Relaxed structures: NbRhCu4

One point defect at a time was put into NbRhCu4: Cu vacancy; Nb-on-Rh antisite. The perfect cell has 24 atoms. Its lattice was held, and the atoms relaxed.

A neutral Cu vacancy in NbRhCu4 (F-43m), 24-atom cell, relaxed in r2SCAN (VASP):
{"group": "R3m", "cell": {"a": 9.513, "c": 11.651}, "sites": [["Cu", "9b", 0.0004, 0.5002, 0.6244], ["Cu", "9b", 0.0832, 0.1664, 0.7773], ["Cu", "9b", 0.1648, 0.0824, 0.4729], ["Cu", "18c", 0.084, 0.417, 0.7919], ["Nb", "3a", 0, 0, 0.9901], ["Nb", "9b", 0.0091, 0.5046, 0.0029], ["Rh", "3a", 0, 0, 0.2593], ["Rh", "9b", 0.1724, 0.3448, 0.5806]]}

A neutral Cu vacancy in NbRhCu4 (F-43m), 24-atom cell, relaxed in PBEsol (GPAW):
{"group": "R3m", "cell": {"a": 9.491, "c": 11.624}, "sites": [["Cu", "9b", 0.0005, 0.5003, 0.6245], ["Cu", "9b", 0.0832, 0.1663, 0.7755], ["Cu", "9b", 0.165, 0.0825, 0.4748], ["Cu", "18c", 0.084, 0.417, 0.7919], ["Nb", "3a", 0, 0, 0.9893], ["Nb", "9b", 0.0106, 0.5053, 0.0034], ["Rh", "3a", 0, 0, 0.2603], ["Rh", "9b", 0.173, 0.346, 0.5801]]}

A neutral Nb-on-Rh antisite in NbRhCu4 (F-43m), 24-atom cell, relaxed in r2SCAN (VASP):
{"group": "P-43m", "cell": {"a": 6.726}, "sites": [["Cu", "4e", 0.3748, 0.3748, 0.6252], ["Cu", "12i", 0.1259, 0.1259, 0.6244], ["Nb", "1a", 0, 0, 0], ["Nb", "4e", 0.2539, 0.2539, 0.2539], ["Rh", "3c", 0, 0.5, 0.5]]}

A neutral Nb-on-Rh antisite in NbRhCu4 (F-43m), 24-atom cell, relaxed in PBEsol (GPAW):
{"group": "P-43m", "cell": {"a": 6.711}, "sites": [["Cu", "4e", 0.3747, 0.3747, 0.6253], ["Cu", "12i", 0.1254, 0.1254, 0.625], ["Nb", "1a", 0, 0, 0], ["Nb", "4e", 0.254, 0.254, 0.254], ["Rh", "3c", 0, 0.5, 0.5]]}
